Relaxed structures: KMoOsO6

The Mo and Os atoms of KMoOsO6 were arranged in different patterns on the sites that they share. All patterns used one cell of 18 atoms with 4 of these sites, and the atoms and the lattice relaxed.

KMoOsO6 (P-31c), spin-polarized, relaxed in PBEsol (VASP) (doubtful):
{"group": "P-31c", "cell": {"a": 5.292, "c": 11.475}, "sites": [["K", "2b", 0, 0, 0], ["Mo", "2c", "1/3", "2/3", 0.25], ["O", "12i", 0.0008, 0.3944, 0.3414], ["Os", "2d", "1/3", "2/3", 0.75]]}

KMoOsO6 (P-31m), spin-polarized, unstable to distortion according to a learned potential, relaxed in PBEsol (VASP) (doubtful):
{"group": "P-31m", "cell": {"a": 5.284, "c": 11.445}, "sites": [["K", "2e", 0, 0, 0.2536], ["Mo", "2c", "1/3", "2/3", 0], ["O", "6k", 0, 0.3881, 0.5895], ["O", "6k", 0, 0.4026, 0.094], ["Os", "2d", "1/3", "2/3", 0.5]]}
